Relaxed structures: Rb2AgCl7

One point defect at a time was put into Rb2AgCl7: Cl vacancy (next to 2 Cl); Rb vacancy; Ag vacancy. The perfect cell has 40 atoms. Its lattice was held, and the atoms relaxed.

Rb2AgCl7 (C2/m), relaxed in r2SCAN:
{"group": "C2/m", "cell": {"a": 11.615, "b": 6.921, "c": 8.706, "beta": 119.66}, "sites": [["Ag", "2a", 0, 0, 0], ["Cl", "2d", 0, 0.5, 0.5], ["Cl", "4i", 0.2279, 0.5, 0.6364], ["Cl", "8j", 0.0563, 0.2369, 0.8607], ["Rb", "4i", 0.2297, 0.5, 0.2479]]}

Rb2AgCl7 (C2/m), relaxed in PBEsol:
{"group": "C2/m", "cell": {"a": 11.682, "b": 6.873, "c": 8.473, "beta": 120.71}, "sites": [["Ag", "2a", 0, 0, 0], ["Cl", "2d", 0, 0.5, 0.5], ["Cl", "4i", 0.2264, 0.5, 0.6353], ["Cl", "8j", 0.0493, 0.2369, 0.8512], ["Rb", "4i", 0.2315, 0.5, 0.244]]}

Rb2AgCl7 (C2/m), relaxed in r2SCAN+rVV10:
{"group": "C2/m", "cell": {"a": 11.582, "b": 6.824, "c": 8.53, "beta": 120.99}, "sites": [["Ag", "2a", 0, 0, 0], ["Cl", "2d", 0, 0.5, 0.5], ["Cl", "4i", 0.2302, 0.5, 0.6378], ["Cl", "8j", 0.0533, 0.2398, 0.855], ["Rb", "4i", 0.2353, 0.5, 0.25]]}

A neutral Cl vacancy (next to 2 Cl) in Rb2AgCl7 (C2/m), 40-atom cell, spin-polarized, relaxed in r2SCAN:
{"group": "C2/m", "cell": {"a": 17.411, "b": 13.841, "c": 11.615, "beta": 119.66}, "sites": [["Ag", "4f", 0.25, 0.25, 0.5], ["Ag", "4i", 0.2305, 0, 0.9768], ["Cl", "2d", 0, 0.5, 0.5], ["Cl", "4g", 0, 0.2636, 0], ["Cl", "4i", 0.0696, 0.5, 0.7282], ["Cl", "4i", 0.0798, 0, 0.7042], ["Cl", "8j", 0.0656, 0.2606, 0.2275], ["Cl", "8j", 0.1595, 0.1176, 0.0322], ["Cl", "8j", 0.1741, 0.1362, 0.5531], ["Cl", "8j", 0.1901, 0.3817, 0.0618], ["Cl", "8j", 0.1939, 0.3734, 0.5716], ["Rb", "4i", 0.1052, 0, 0.263], ["Rb", "4i", 0.134, 0.5, 0.2783], ["Rb", "8j", 0.1281, 0.2574, 0.7682]]}

A neutral Cl vacancy (next to 2 Cl) in Rb2AgCl7 (C2/m), 40-atom cell, spin-polarized, relaxed in PBEsol:
{"group": "C2/m", "cell": {"a": 16.945, "b": 13.746, "c": 11.682, "beta": 120.71}, "sites": [["Ag", "4f", 0.25, 0.25, 0.5], ["Ag", "4i", 0.229, 0, 0.9707], ["Cl", "2d", 0, 0.5, 0.5], ["Cl", "4g", 0, 0.2611, 0], ["Cl", "4i", 0.0692, 0.5, 0.7265], ["Cl", "4i", 0.09, 0, 0.7021], ["Cl", "8j", 0.0638, 0.2595, 0.2256], ["Cl", "8j", 0.1529, 0.1174, 0.0192], ["Cl", "8j", 0.1718, 0.1379, 0.5537], ["Cl", "8j", 0.1839, 0.3816, 0.0549], ["Cl", "8j", 0.1933, 0.3757, 0.5674], ["Rb", "4i", 0.0977, 0, 0.2666], ["Rb", "4i", 0.1362, 0.5, 0.2767], ["Rb", "8j", 0.1334, 0.26, 0.7687]]}

A neutral Cl vacancy (next to 2 Cl) in Rb2AgCl7 (C2/m), 40-atom cell, spin-polarized, relaxed in r2SCAN+rVV10:
{"group": "C2/m", "cell": {"a": 17.06, "b": 13.648, "c": 11.582, "beta": 120.99}, "sites": [["Ag", "4f", 0.25, 0.25, 0.5], ["Ag", "4i", 0.2317, 0, 0.9794], ["Cl", "2d", 0, 0.5, 0.5], ["Cl", "4g", 0, 0.2639, 0], ["Cl", "4i", 0.0495, 0, 0.6351], ["Cl", "4i", 0.0709, 0.5, 0.7316], ["Cl", "8j", 0.0671, 0.2603, 0.2302], ["Cl", "8j", 0.1515, 0.118, 0.0195], ["Cl", "8j", 0.1715, 0.1353, 0.5507], ["Cl", "8j", 0.1888, 0.3801, 0.0602], ["Cl", "8j", 0.193, 0.3754, 0.5709], ["Rb", "4i", 0.102, 0, 0.2574], ["Rb", "4i", 0.1331, 0.5, 0.2745], ["Rb", "8j", 0.1255, 0.2589, 0.7596]]}

A neutral Rb vacancy in Rb2AgCl7 (C2/m), 40-atom cell, spin-polarized, relaxed in r2SCAN:
39
Lattice="4.2518 6.9205 -7.5968 4.2518 -6.9205 -7.5968 -11.6144 0 0.0851" pbc="T T T"
Rb 4.405 0 -13.161
Cl -1.558 0 -12.427
Cl 0.362 0 -11.351
Cl -3.03 -3.661 -10.357
Cl -3.03 3.661 -10.357
Cl 2.464 0 -10.303
Rb 2.567 -3.451 -9.509
Rb 2.567 3.451 -9.509
Cl -6.141 -5.285 -8.684
Cl -6.193 -1.638 -8.7
Cl -6.193 1.638 -8.7
Cl -6.141 5.285 -8.684
Cl -0.311 -5.109 -8.541
Cl -0.288 -1.839 -8.511
Cl -0.288 1.839 -8.511
Cl -0.311 5.109 -8.541
Ag 4.207 0 -7.699
Ag -1.535 -3.464 -7.449
Ag -1.535 3.464 -7.449
Cl 3.012 -5.276 -6.615
Cl 2.998 -1.643 -6.588
Cl 2.998 1.643 -6.588
Cl 3.012 5.276 -6.615
Cl -2.798 -5.107 -6.398
Cl -2.798 5.107 -6.398
Cl -2.739 -1.847 -6.327
Cl -2.739 1.847 -6.327
Rb -5.748 -3.414 -5.802
Rb -5.748 3.414 -5.802
Rb 0.061 0 -5.693
Cl 0.191 -3.52 -4.754
Cl -5.859 0 -4.761
Cl 0.191 3.52 -4.754
Cl -3.811 0 -3.773
Cl -9.304 -3.404 -3.691
Cl -9.304 3.404 -3.691
Cl -1.732 0 -2.772
Rb -7.391 0 -1.699
Ag -0.018 0 -0.097

A neutral Rb vacancy in Rb2AgCl7 (C2/m), 40-atom cell, spin-polarized, relaxed in PBEsol:
39
Lattice="4.2758 6.8732 -7.3145 4.2758 -6.8732 -7.3145 -11.6815 0 0.081" pbc="T T T"
Rb 4.476 0 -12.61
Cl -1.579 0 -12.04
Cl 0.347 0 -10.972
Cl -3.057 -3.653 -9.946
Cl 2.399 0 -9.903
Cl -3.057 3.653 -9.946
Rb 2.541 -3.442 -9.149
Rb 2.541 3.442 -9.149
Cl -6.316 -1.626 -8.479
Cl -6.316 1.626 -8.479
Cl -6.222 -5.252 -8.439
Cl -6.222 5.252 -8.439
Cl -0.337 -5.102 -8.249
Cl -0.285 -1.848 -8.232
Cl -0.285 1.848 -8.232
Cl -0.337 5.102 -8.249
Ag 4.197 0 -7.436
Ag -1.524 -3.452 -7.155
Ag -1.524 3.452 -7.155
Cl 3.05 -5.234 -6.328
Cl 3.044 -1.635 -6.287
Cl 3.044 1.635 -6.287
Cl 3.05 5.234 -6.328
Cl -2.773 -5.065 -6.077
Cl -2.773 5.065 -6.077
Cl -2.697 -1.838 -6.023
Cl -2.697 1.838 -6.023
Rb -5.757 -3.378 -5.632
Rb -5.757 3.378 -5.632
Rb 0.099 0 -5.497
Cl 0.219 -3.49 -4.563
Cl -5.857 0 -4.614
Cl 0.219 3.49 -4.563
Cl -3.812 0 -3.662
Cl -9.366 -3.375 -3.526
Cl -9.366 3.375 -3.526
Cl -1.748 0 -2.677
Rb -7.459 0 -1.606
Ag -0.028 0 -0.104

A neutral Rb vacancy in Rb2AgCl7 (C2/m), 40-atom cell, spin-polarized, relaxed in r2SCAN+rVV10:
39
Lattice="4.2903 6.824 -7.3727 4.2903 -6.824 -7.3727 -11.5814 0 0.1598" pbc="T T T"
Rb 4.554 0 -12.659
Cl -1.581 0 -11.946
Cl 0.382 0 -10.971
Cl 2.519 0 -9.983
Cl -2.926 -3.559 -9.946
Cl -2.926 3.559 -9.946
Rb 2.575 -3.407 -9.271
Rb 2.575 3.407 -9.271
Cl -6.066 -5.193 -8.39
Cl -6.116 -1.631 -8.439
Cl -6.116 1.631 -8.439
Cl -6.066 5.193 -8.39
Cl -0.241 -1.802 -8.275
Cl -0.241 1.802 -8.275
Cl -0.247 -5.07 -8.25
Cl -0.247 5.07 -8.25
Ag 4.25 0 -7.505
Ag -1.48 -3.415 -7.182
Ag -1.48 3.415 -7.182
Cl 3.048 -5.178 -6.395
Cl 3.045 -1.641 -6.387
Cl 3.045 1.641 -6.387
Cl 3.048 5.178 -6.395
Cl -2.734 -5.044 -6.096
Cl -2.695 -1.786 -6.093
Cl -2.695 1.786 -6.093
Cl -2.734 5.044 -6.096
Rb -5.661 -3.369 -5.551
Rb -5.661 3.369 -5.551
Rb 0.16 0 -5.473
Cl 0.218 -3.427 -4.629
Cl -5.828 0 -4.597
Cl 0.218 3.427 -4.629
Cl -3.782 0 -3.626
Cl -9.238 -3.359 -3.5
Cl -9.238 3.359 -3.5
Cl -1.691 0 -2.651
Rb -7.39 0 -1.6
Ag -0.019 0 -0.099

A neutral Ag vacancy in Rb2AgCl7 (C2/m), 40-atom cell, relaxed in r2SCAN:
39
Lattice="4.2518 6.9205 -7.5968 4.2518 -6.9205 -7.5968 -11.6144 0 0.0851" pbc="T T T"
Cl 7.086 0.651 -13.836
Rb 3.749 0.071 -13.192
Cl 6.901 -1.112 -12.81
Cl -1.399 0.103 -12.425
Cl 0.562 0.059 -11.358
Cl 6.333 3.464 -11.366
Cl -3.1 -3.43 -10.386
Cl -3.18 3.432 -10.343
Cl 2.628 0.024 -10.183
Rb 2.496 -3.265 -9.554
Rb -3.174 0.018 -9.387
Rb 2.538 3.322 -9.429
Cl -6.112 -1.754 -8.585
Cl -0.288 -1.702 -8.603
Cl -6.115 1.641 -8.587
Cl -0.296 1.811 -8.608
Cl -0.113 -5.029 -8.417
Cl -0.112 5.147 -8.418
Ag -1.56 -3.373 -7.557
Ag 4.248 -0.057 -7.598
Ag -1.559 3.487 -7.558
Cl -3.006 -5.03 -6.697
Cl -3.008 5.147 -6.7
Cl 2.994 -1.755 -6.527
Cl -2.831 -1.703 -6.509
Cl 2.997 1.64 -6.523
Cl -2.821 1.811 -6.507
Rb 0.055 0.018 -5.726
Rb -5.654 3.321 -5.681
Rb -5.615 -3.267 -5.56
Cl -5.744 0.023 -4.931
Cl 0.061 3.435 -4.772
Cl -0.02 -3.43 -4.726
Cl -3.678 0.062 -3.755
Cl -9.452 3.466 -3.748
Cl -1.717 0.109 -2.688
Cl -10.02 -1.114 -2.302
Rb -6.868 0.073 -1.923
Cl -10.202 0.649 -1.275

A neutral Ag vacancy in Rb2AgCl7 (C2/m), 40-atom cell, relaxed in PBEsol:
39
Lattice="4.2758 6.8732 -7.3145 4.2758 -6.8732 -7.3145 -11.6815 0 0.081" pbc="T T T"
Cl 7.215 0.706 -13.176
Rb 3.933 0.075 -12.775
Cl 6.966 -1.133 -12.235
Cl -1.448 0.196 -11.901
Cl 0.538 0.079 -10.922
Cl 6.337 3.487 -10.898
Cl -3.13 -3.401 -9.998
Cl 2.632 -0.015 -9.857
Cl -3.263 3.459 -9.89
Rb 2.487 -3.238 -9.217
Rb 2.493 3.204 -9.067
Rb -3.28 0.011 -8.983
Cl -0.365 -1.696 -8.386
Cl -0.393 1.79 -8.406
Cl -0.227 -4.979 -8.267
Cl -6.167 -1.793 -8.311
Cl -6.183 1.607 -8.327
Cl -0.235 5.085 -8.295
Ag -1.57 -3.344 -7.276
Ag 4.272 -0.096 -7.315
Ag -1.569 3.451 -7.279
Cl -2.912 -4.981 -6.286
Cl -2.903 5.086 -6.264
Cl 3.03 -1.794 -6.241
Cl -2.774 -1.697 -6.165
Cl 3.046 1.606 -6.22
Cl -2.743 1.792 -6.148
Rb 0.141 0.011 -5.569
Rb -5.628 3.206 -5.48
Rb -5.624 -3.242 -5.337
Cl -5.765 -0.016 -4.696
Cl 0.124 3.461 -4.666
Cl -0.012 -3.4 -4.552
Cl -9.477 3.488 -3.655
Cl -3.672 0.085 -3.631
Cl -1.687 0.208 -2.651
Cl -10.103 -1.135 -2.317
Rb -7.071 0.076 -1.781
Cl -10.35 0.705 -1.376

A neutral Ag vacancy in Rb2AgCl7 (C2/m), 40-atom cell, relaxed in r2SCAN+rVV10:
39
Lattice="4.2903 6.824 -7.3727 4.2903 -6.824 -7.3727 -11.5814 0 0.1598" pbc="T T T"
Cl 7.143 0.686 -13.47
Rb 3.893 0.074 -12.739
Cl 6.973 -1.108 -12.484
Cl -1.38 0.083 -12.061
Cl 0.59 0.052 -10.994
Cl 6.389 3.407 -11.028
Cl -3.005 -3.397 -10.004
Cl -3.086 3.396 -9.953
Cl 2.633 0.032 -9.822
Rb 2.537 -3.259 -9.254
Rb -3.165 0.015 -9.079
Rb 2.581 3.332 -9.111
Cl -0.251 -1.673 -8.363
Cl -0.254 1.783 -8.364
Cl -6.047 -1.776 -8.311
Cl -6.057 1.64 -8.319
Cl -0.085 -4.977 -8.193
Cl -0.082 5.098 -8.191
Ag 4.287 -0.069 -7.374
Ag -1.505 -3.33 -7.296
Ag -1.504 3.446 -7.296
Cl -2.925 -4.977 -6.399
Cl -2.927 5.098 -6.404
Cl 3.04 -1.776 -6.277
Cl 3.05 1.639 -6.269
Cl -2.757 -1.673 -6.227
Cl -2.753 1.784 -6.227
Rb 0.157 0.016 -5.512
Rb -5.588 3.332 -5.477
Rb -5.545 -3.26 -5.335
Cl -5.639 0.031 -4.768
Cl -0.005 -3.397 -4.587
Cl 0.076 3.399 -4.638
Cl -3.595 0.054 -3.596
Cl -9.399 3.408 -3.563
Cl -1.626 0.087 -2.528
Cl -9.982 -1.111 -2.105
Rb -6.903 0.074 -1.854
Cl -10.15 0.682 -1.117
